Triclinic CdZnAsPS6 from first principles

CdZnAsPS6 was modelled from CdZnP2S6 (C2; itself made from ZnPS3 by substitution) by replacing 50% of the P by As in an ordered pattern.

How was it computed?
PBE+D3(BJ): plane-wave DFT (GPAW), gave the structure
HSE06: hybrid DFT (VASP), at the PBE+D3(BJ) geometry
PET-OMat-S+D3(BJ): machine-learned potential, relaxed for itself

Computing times, on virtual CPUs of a shared server
Method | k-points | One run
PBE+D3(BJ) (GPAW) | 5×5×4 | 3 min on 6 CPUs
r2SCAN+rVV10 (VASP) | 5×5×4 | not given
HSE06 (VASP) | 3×3×2 | not given
PET-OMat-S+D3(BJ) | n/a | under 1 s on 1 CPU
One run is the wall time to compute the 10-atom cell from scratch, at fixed geometry with those k-points, plus any analysis of its bands, orbitals and charges, which differs between methods.

The formation energy's elemental references include orthorhombic P and the S8 molecule.

Where are the atoms?
The crystal is triclinic (P1). Its primitive cell in extended XYZ format, in Å:
10
Lattice="3.0629 5.2992 -0.0074 -6.1241 0.0004 0.0032 1 -1.7444 6.464" pbc="T T T"
As -2.06 3.549 5.315
P -0.006 0.003 1.19
S -3.206 1.78 4.763
S -1.983 -0.137 1.677
S -1.955 3.657 1.666
S 0.035 0.135 4.796
S 0.868 1.787 1.663
S 0.052 3.447 4.782
Zn 1.017 1.791 6.407
Cd -3.069 1.764 0.04

What is known of its stability?
At 0 K, PET-OMat-S+D3(BJ) finds no imaginary vibration in a supercell of 80 atoms. Its PBE+D3(BJ) energy of mixing from CdZnP2S6 and CdZnAs2S6 in the C2 structure is +4 meV/atom.

What does the calculation predict?
Property | PBE+D3(BJ) | HSE06 | PET-OMat-S+D3(BJ)
Band gap (eV) | 1.69 | 2.84 | n/a
Formation energy (eV/atom) | −0.405 | n/a | −0.405
Volume per atom (Å³) | 20.97 | n/a | 21.22
Bulk modulus (GPa) | n/a | n/a | 29

In PBE+D3(BJ) the gap is indirect; the valence edge is mainly S p.